Relaxed structures: FeCoNi2

In FeCoNi2, a fraction x of the Fe atoms was replaced by Ru. Every composition used one cell of 12 atoms with 3 of these sites, and the atoms and the lattice relaxed.

FeCoNi2 (Cm), spin-polarized, relaxed in PBEsol (VASP):
{"group": "Cm", "cell": {"a": 4.252, "b": 2.454, "c": 8.215, "beta": 99.95}, "sites": [["Co", "2a", 0.499, 0, 0.4968], ["Fe", "2a", 0.2504, 0, 0.7515], ["Ni", "2a", 0.0002, 0, 0.0005], ["Ni", "2a", 0.2504, 0.5, 0.2512]]}

RuCoNi2 (Cm), spin-polarized, relaxed in PBEsol (VASP):
{"group": "Cm", "cell": {"a": 4.397, "b": 2.539, "c": 8.218, "beta": 100.26}, "sites": [["Co", "2a", 0.0021, 0.5, 0.5062], ["Ni", "2a", 0.2493, 0, 0.748], ["Ni", "2a", 0.4978, 0.5, 0.9936], ["Ru", "2a", 0.2508, 0.5, 0.2521]]}
